ScTaP (P4/nmm)

This crystal was derived from ScTiP (P4/nmm) by replacing Ti by Ta.

Method
The geometry is from r2SCAN (our DFT code, 500 eV cutoff) under symmetry constraints. Values from PBEsol (our DFT code) follow a separate relaxation.

Computing times, on virtual CPUs of a shared AMD EPYC server
Method | k-points | One run
r2SCAN (our DFT code) | 10×10×6 | 46 s on 1 CPU
PBEsol (our DFT code) | 10×10×6 | 30 s on 1 CPU
TPSS (VASP) | 10×10×6 | not given
MS-PBEl (VASP) | 10×10×6 | not given
HSE06 (our DFT code) | 8×8×5 | 45 s on 4 CPUs
HSEsol+SOC (our DFT code) | 8×8×5 | 2.2 min on 12 CPUs
RPA@r2SCAN (VASP) | n/a | not given
One run is the wall time to compute the 6-atom cell from scratch, at fixed geometry with those k-points, plus any analysis of its bands, orbitals and charges, which differs between methods. The RPA's time for a cell covers about twenty starts of its program, on the primitive cell and several k-meshes, which count as one run.

The formation energy's elemental references include orthorhombic P. The plasma energy is the unscreened one, from the bands' slopes on the Fermi surface, which was sampled on a fine grid of its own, and not on the k-mesh. It is not the plasmon's energy, which is shifted by transitions between bands. Among metals that have been measured, Drude fits to optical data mostly come within 10% of such values for simple and noble metals. They are up to about 40% lower for transition metals and their compounds, and lower still for strongly correlated ones. The mean over directions is a root mean square, and can be far from the value in any one direction: here the values in the basal plane and along c differ by a factor of up to 1.5. Spin-orbit coupling can matter with Ta: in tests on metals with 5d elements, it lowered the plasma energy by 5% typically and 17% at most. The product ρλ of resistivity and mean free path follows from the Fermi surface alone, which was sampled on a fine grid of its own, and not on the k-mesh. It assumes one mean free path λ for all electrons, and gives neither ρ nor λ by itself. The smaller it is, the less resistivity a thin film's or wire's surfaces add. As a guide to real films it is rough: among metals that have been measured, fits to resistivity against thickness match it for some, and are larger for most, at times tenfold. The mean over directions is a harmonic one, and can be far from the value in any one direction: here the values in the basal plane and along c differ by a factor of up to 2.1. Spin-orbit coupling can matter with Ta: in tests on W and Pt, it raised ρλ by 10 to 25%.

Structure
The crystal is tetragonal (P4/nmm). Its primitive cell in JSON:
{"lattice_angstrom": [[3.7956, 0.0, 0.0], [0.0, 3.7956, 0.0], [0.0, 0.0, 7.2115]], "species": ["P", "P", "Sc", "Sc", "Ta", "Ta"], "fractional": [[0.5, 0.0, 0.7405], [0.0, 0.5, 0.2595], [0.5, 0.0, 0.3623], [0.0, 0.5, 0.6377], [0.0, 0.0, 0.0], [0.5, 0.5, 0.0]]}

Properties
Property | Method and value
Formation energy (eV/atom) | r2SCAN gives −1.020, PBEsol gives −0.992
Volume per atom (Å³) | r2SCAN gives 17.32, PBEsol gives 16.92
Drude plasma energy (mean over directions), in eV | r2SCAN gives 4.02, PBEsol gives 3.98
Resistivity times mean free path, ρλ (mean over directions), in 10⁻¹⁶ Ω m² | r2SCAN gives 16.4, PBEsol gives 15.6

It has no band gap in r2SCAN, and the states at the Fermi level are mainly Sc d and Ta d. It has none in HSE06 or HSEsol+SOC either.

Stability
At 0 K, PBEsol finds almost no stiffness against one strain. The RPA's numerical error is about 5 meV per atom in a crystal with a clear gap and 15 in one without, or at times three times that, so it doesn't resolve smaller differences. In RPA@r2SCAN (VASP), at the r2SCAN geometry, this crystal's formation energy from the elements is −0.953 eV/atom.